Crystal record: Ti4W3N7 (C2)

This crystal was built from Nb4W3N7 (C2; itself made from NbN by substitution) by replacing Nb by Ti.

PBE: plane-wave DFT, gave the structure
PET-OMAD-S: machine-learned potential, relaxed for itself

Computing times, on virtual CPUs of a shared Intel Xeon (Granite Rapids) server
Method | k-points | One run
PBE | 7×7×3 | 2.8 min on 1 CPU
r2SCAN+SOC | 7×7×3 | 13 min on 2 CPUs
PET-OMAD-S | n/a | under 1 s on 1 CPU
One run is the wall time to compute the 14-atom cell from scratch, at fixed geometry with those k-points, plus any analysis of its bands, orbitals and charges, which differs between methods.

The density of states is a broadened average over interpolated bands, and can be 20% or more from the value at the Fermi level itself. The orbitals' densities at the program's own Fermi level add up to more than the PBE density of states. Two such values in three are over 10% too low, and some by half.

Monoclinic, C2 (No. 5), with a = 6.256 Å, b = 4.960 Å, c = 9.048 Å, β = 99.4°
N 4c (0.360, 0.027, 0.285), 2a (0, 0.520, 0), 4c (0.214, 0.024, 0.571), 4c (0.073, 0.024, 0.859)
Ti 4c (0.147, 0.689, 0.217), 4c (0.071, 0.191, 0.358)
W 4c (0.218, 0.189, 0.072), 2b (0, 0.690, 1/2)

At 0 K, PET-OMAD-S finds no imaginary vibration in a supercell of 56 atoms.

Property | PBE | PET-OMAD-S
Formation energy (eV/atom) | −1.084 | −1.334
Volume per atom (Å³) | 9.89 | 9.61
Bulk modulus (GPa) | n/a | 310
Density of states within 0.4 eV of E_F (states/eV per atom) | 0.28 | n/a

It has no band gap in PBE, and the states at the Fermi level are mainly Ti d and W d.